Relaxed structures: InN

In InN, one In atom in 16 was replaced by Fe, Ag or Bi. All runs used one cell of 32 atoms, in which the atoms and the lattice relaxed.

InN (Fm-3m), relaxed in AM05 (SIESTA):
{"group": "Fm-3m", "cell": {"a": 4.68}, "sites": [["In", "4a", 0, 0, 0], ["N", "4b", 0, 0, 0.5]]}

Fe substituting for In in InN (Fm-3m), 1 in 16, spin-polarized, relaxed in r2SCAN (VASP):
{"group": "Im-3m", "cell": {"a": 9.283}, "sites": [["Fe", "2a", 0, 0, 0], ["In", "6b", 0, 0, 0.5], ["In", "24h", 0, 0.2484, 0.2484], ["N", "8c", 0.25, 0.25, 0.25], ["N", "12d", 0, 0.25, 0.5], ["N", "12e", 0, 0, 0.2427]]}

Fe substituting for In in InN (Fm-3m), 1 in 16, spin-polarized, relaxed in PBEsol (VASP):
{"group": "Im-3m", "cell": {"a": 9.258}, "sites": [["Fe", "2a", 0, 0, 0], ["In", "6b", 0, 0, 0.5], ["In", "24h", 0, 0.2483, 0.2483], ["N", "8c", 0.25, 0.25, 0.25], ["N", "12d", 0, 0.25, 0.5], ["N", "12e", 0, 0, 0.2423]]}

Ag substituting for In in InN (Fm-3m), 1 in 16, relaxed in r2SCAN (VASP):
{"group": "Im-3m", "cell": {"a": 9.324}, "sites": [["Ag", "2a", 0, 0, 0], ["In", "6b", 0, 0, 0.5], ["In", "24h", 0, 0.2489, 0.2489], ["N", "8c", 0.25, 0.25, 0.25], ["N", "12d", 0, 0.25, 0.5], ["N", "12e", 0, 0, 0.2578]]}

Ag substituting for In in InN (Fm-3m), 1 in 16, relaxed in PBEsol (VASP):
{"group": "Im-3m", "cell": {"a": 9.296}, "sites": [["Ag", "2a", 0, 0, 0], ["In", "6b", 0, 0, 0.5], ["In", "24h", 0, 0.2488, 0.2488], ["N", "8c", 0.25, 0.25, 0.25], ["N", "12d", 0, 0.25, 0.5], ["N", "12e", 0, 0, 0.2567]]}

Bi substituting for In in InN (Fm-3m), 1 in 16, relaxed in r2SCAN (VASP):
{"group": "Im-3m", "cell": {"a": 9.393}, "sites": [["Bi", "2a", 0, 0, 0], ["In", "6b", 0, 0, 0.5], ["In", "24h", 0, 0.2521, 0.2521], ["N", "8c", 0.25, 0.25, 0.25], ["N", "12d", 0, 0.25, 0.5], ["N", "12e", 0, 0, 0.2602]]}

Bi substituting for In in InN (Fm-3m), 1 in 16, relaxed in PBEsol (VASP):
{"group": "Im-3m", "cell": {"a": 9.367}, "sites": [["Bi", "2a", 0, 0, 0], ["In", "6b", 0, 0, 0.5], ["In", "24h", 0, 0.252, 0.252], ["N", "8c", 0.25, 0.25, 0.25], ["N", "12d", 0, 0.25, 0.5], ["N", "12e", 0, 0, 0.2598]]}

Bi substituting for In in InN (Fm-3m), 1 in 16, relaxed in AM05 (SIESTA):
{"group": "Im-3m", "cell": {"a": 9.432}, "sites": [["Bi", "2a", 0, 0, 0], ["In", "6b", 0, 0, 0.5], ["In", "24h", 0, 0.2521, 0.2521], ["N", "8c", 0.25, 0.25, 0.25], ["N", "12d", 0, 0.25, 0.5], ["N", "12e", 0, 0, 0.2601]]}
